NiPt5Cu4Ga2 (C2/m)

This crystal was modelled from Ni3Cu2Ga (Cmmm) by replacing 83.3% of the Ni by Pt in an ordered pattern.

Structure relaxed by r2SCAN in a DFT program. Relaxed separately: the hybrid HSE06, PBEsol and the machine-learned potential MACE-MPA-0.

Computing times, on virtual CPUs of a shared AMD EPYC server
Method | k-points | One run
r2SCAN | 7×7×6 | 2.5 min on 1 CPU
PBEsol | 7×7×6 | 1.9 min on 1 CPU
r2SCAN (second run) | 7×7×6 | 75 s on 2 CPUs
HSE06 | 7×7×6 | 81 s on 12 CPUs
HSEsol | 7×7×6 | 98 s on 12 CPUs
MACE-MPA-0 | n/a | under 1 s on 1 CPU
PBEsol+DMFT (w2dynamics) | 8×8×6 | not given
One run is the wall time to compute the 12-atom cell from scratch, at fixed geometry with those k-points, plus any analysis of its bands, orbitals and charges, which differs between methods. DMFT's k-points and times are for primitive cells, which can have fewer atoms, and one run covers its bands and all the iterations of its loop.

The properties listed below are for a state with no moment on Ni. HSE06 tends to make a metal's bands too wide and its moments too large, so a GGA is often nearer to measurement. The density of states is a broadened average over interpolated bands, and can be 20% or more from the value at the Fermi level itself.

data_NiPt5Cu4Ga2
_symmetry_space_group_name_H-M 'C2/m'
_symmetry_Int_Tables_number 12
_cell_length_a 7.881
_cell_length_b 7.002
_cell_length_c 6.151
_cell_angle_alpha 90
_cell_angle_beta 108.63
_cell_angle_gamma 90
loop_
_atom_site_label
_atom_site_fract_x
_atom_site_fract_y
_atom_site_fract_z
Ni1 0 0 0
Pt1 0 0.5 0
Pt2 0.1631 0 0.6745
Pt3 0.3258 0 0.3258
Cu1 0.0844 0.2495 0.3379
Ga1 0.25 0.25 0

Property | r2SCAN | HSE06 | PBEsol | MACE-MPA-0
Formation energy (eV/atom) | −0.370 | −0.446 | −0.351 | −0.348
Volume per atom (Å³) | 13.40 | 13.50 | 13.23 | 13.78
Bulk modulus (GPa) | n/a | n/a | 216 | 179
Density of states within 0.4 eV of E_F (states/eV per atom) | 0.42 | 0.28 | 0.47 | n/a
Shear modulus (GPa) | n/a | n/a | 73 | 63
Debye temperature from elasticity (K) | n/a | n/a | 312 | 293

It has no band gap in r2SCAN. It has none in HSE06 or HSEsol either. Dynamical mean-field theory (PBEsol+DMFT in w2dynamics; U = 8.5 eV and J = 0.93 eV on Ni d) describes the paramagnet at 600 K. Such results depend on U and J. The paramagnet is a Fermi liquid. It has a mass enhancement of 1.2 and no large unscreened d moment.

At 0 K, r2SCAN finds no imaginary vibration at the zone centre.